Relaxed structures: CrBO3

In CrBO3, one Cr atom in 8 was replaced by Fe, Co or Sn. All runs used one cell of 40 atoms, in which the atoms and the lattice relaxed.

CrBO3 (R-3c), spin-polarized, relaxed in PBEsol:
{"group": "R-3c", "cell": {"a": 4.568, "c": 14.168}, "sites": [["B", "6a", 0, 0, 0.25], ["Cr", "6b", 0, 0, 0], ["O", "18e", 0, 0.3021, 0.25]]}

Fe substituting for Cr in CrBO3 (R-3c), 1 in 8, spin-polarized, relaxed in PBEsol:
{"group": "R-3", "cell": {"a": 9.112, "c": 14.099}, "sites": [["B", "6c", 0, 0, 0.2494], ["B", "18f", 0.0026, 0.5017, 0.7487], ["Cr", "3b", 0, 0, 0.5], ["Cr", "9d", 0, 0.5, 0.5], ["Cr", "9e", 0, 0.5, 0], ["Fe", "3a", 0, 0, 0], ["O", "18f", 0.0006, 0.6519, 0.7499], ["O", "18f", 0.0007, 0.8491, 0.2495], ["O", "18f", 0.0138, 0.1791, 0.0811], ["O", "18f", 0.0169, 0.8328, 0.5834]]}

Fe substituting for Cr in CrBO3 (R-3c), 1 in 8, spin-polarized, relaxed in r2SCAN:
{"group": "R-3", "cell": {"a": 9.141, "c": 14.232}, "sites": [["B", "6c", 0, 0, 0.2495], ["B", "18f", 0.002, 0.5015, 0.7489], ["Cr", "3b", 0, 0, 0.5], ["Cr", "9d", 0, 0.5, 0.5], ["Cr", "9e", 0, 0.5, 0], ["Fe", "3a", 0, 0, 0], ["O", "18f", 0.0005, 0.651, 0.7499], ["O", "18f", 0.0006, 0.85, 0.2496], ["O", "18f", 0.0152, 0.1807, 0.0814], ["O", "18f", 0.0176, 0.833, 0.5835]]}

Co substituting for Cr in CrBO3 (R-3c), 1 in 8, spin-polarized, relaxed in PBEsol:
{"group": "R-3", "cell": {"a": 9.102, "c": 14.09}, "sites": [["B", "6c", 0, 0, 0.2493], ["B", "18f", 0.0032, 0.502, 0.7485], ["Co", "3a", 0, 0, 0], ["Cr", "3b", 0, 0, 0.5], ["Cr", "9d", 0, 0.5, 0.5], ["Cr", "9e", 0, 0.5, 0], ["O", "18f", 0.0006, 0.8489, 0.2496], ["O", "18f", 0.0006, 0.6521, 0.7501], ["O", "18f", 0.0135, 0.1786, 0.081], ["O", "18f", 0.017, 0.8326, 0.5834]]}

Sn substituting for Cr in CrBO3 (R-3c), 1 in 8, spin-polarized, relaxed in PBEsol:
{"group": "R-3", "cell": {"a": 9.225, "c": 14.4}, "sites": [["B", "6c", 0, 0, 0.2513], ["B", "18f", 0.006, 0.502, 0.2487], ["Cr", "3b", 0, 0, 0.5], ["Cr", "9d", 0, 0.5, 0.5], ["Cr", "9e", 0, 0.5, 0], ["O", "18f", 0.0003, 0.1502, 0.7496], ["O", "18f", 0.0007, 0.6502, 0.7493], ["O", "18f", 0.0148, 0.8344, 0.5824], ["O", "18f", 0.0183, 0.1887, 0.0853], ["Sn", "3a", 0, 0, 0]]}

Sn substituting for Cr in CrBO3 (R-3c), 1 in 8, spin-polarized, relaxed in r2SCAN:
{"group": "R-3", "cell": {"a": 9.245, "c": 14.508}, "sites": [["B", "6c", 0, 0, 0.2511], ["B", "18f", 0.0053, 0.5017, 0.249], ["Cr", "3b", 0, 0, 0.5], ["Cr", "9d", 0, 0.5, 0.5], ["Cr", "9e", 0, 0.5, 0], ["O", "18f", 0.0002, 0.1493, 0.7498], ["O", "18f", 0.0005, 0.6491, 0.7493], ["O", "18f", 0.0159, 0.834, 0.5823], ["O", "18f", 0.0187, 0.188, 0.0844], ["Sn", "3a", 0, 0, 0]]}
